Relaxed structures: Ge2SiN4

One point defect at a time was put into Ge2SiN4: Si-on-Ge antisite (site 2 of 2); H interstitial. The perfect cell has 28 atoms. Its lattice was held, and the atoms relaxed.

Ge2SiN4 (Cc), relaxed in PBEsol (GPAW):
{"group": "Cc", "cell": {"a": 6.755, "b": 9.487, "c": 5.81, "beta": 125.43}, "sites": [["Ge", "4a", 0.2465, 0.1247, 0.2443], ["Ge", "4a", 0.4425, 0.1882, 0.8835], ["N", "4a", 0.0097, 0.4972, 0.9494], ["N", "4a", 0.2267, 0.2212, 0.5041], ["N", "4a", 0.3059, 0.2595, 0.0592], ["N", "4a", 0.4584, 0.4754, 0.4872], ["Si", "4a", 0.3103, 0.4403, 0.1222]]}

A neutral Si-on-Ge antisite (site 2 of 2) in Ge2SiN4 (Cc), 28-atom cell, relaxed in PBEsol (GPAW):
28
Lattice="0.0047 -4.7436 -4.7345 0.0047 4.7436 -4.7345 6.7551 0 -0.0067" pbc="T T T"
N 3.258 -0.032 -9.13
Ge 6.727 -0.576 -7.665
N 3.628 -2.126 -7.151
N 5.214 0.345 -7.144
N 1.488 0.089 -6.814
Si 5.062 -2.955 -6.498
Si 1.725 1.801 -6.536
Ge 2.52 -1.189 -5.948
Ge 1.723 -4.156 -5.277
Ge 5.053 0.602 -5.321
N 1.427 -2.347 -4.987
N 4.832 2.414 -4.989
N 1.955 2.145 -4.799
N 5.258 -2.667 -4.737
N 3.556 -0.28 -4.736
N 0.212 4.456 -4.717
N 6.558 -0.093 -4.465
Si 6.736 -1.819 -4.159
Si 3.403 2.968 -4.144
Si 4.228 -3.558 -3.572
Ge 0.851 1.187 -3.577
Ge 3.389 -0.616 -2.942
N 3.18 -2.456 -2.673
N 6.5 2.346 -2.603
N 0.267 -2.128 -2.428
N 1.885 0.269 -2.35
N 4.886 0.076 -2.086
Ge 5.938 -1.186 -1.217

A neutral H interstitial in Ge2SiN4 (Cc), 28-atom cell, relaxed in PBEsol (GPAW):
29
Lattice="0.0047 -4.7436 -4.7345 0.0047 4.7436 -4.7345 6.7551 0 -0.0067" pbc="T T T"
N 3.253 -0.042 -9.246
Ge 6.745 -0.507 -7.595
N 3.582 -2.092 -7.131
N 5.194 0.299 -7.051
N 1.517 0.158 -6.781
Si 5.065 -2.787 -6.481
Si 1.688 1.867 -6.49
Ge 2.526 -1.124 -5.897
Ge 5.947 3.566 -5.848
Ge 5.019 0.638 -5.275
Ge 1.669 -4.101 -5.229
N 1.46 -2.288 -4.912
N 4.835 2.436 -4.9
N 5.277 -2.523 -4.764
N 1.905 2.231 -4.77
N 3.513 -0.197 -4.654
N 0.138 4.569 -4.644
N 6.519 -0.039 -4.36
Si 0.005 -1.779 -4.121
Si 3.375 2.995 -4.129
Ge 4.208 -3.503 -3.551
Ge 0.858 1.276 -3.545
H 5.56 0.099 -3.021
Ge 3.292 -0.542 -2.87
N 6.523 2.422 -2.555
N 3.145 -2.346 -2.541
N 0.213 -2.112 -2.394
N 1.797 0.319 -2.294
N 4.954 0.169 -2.134
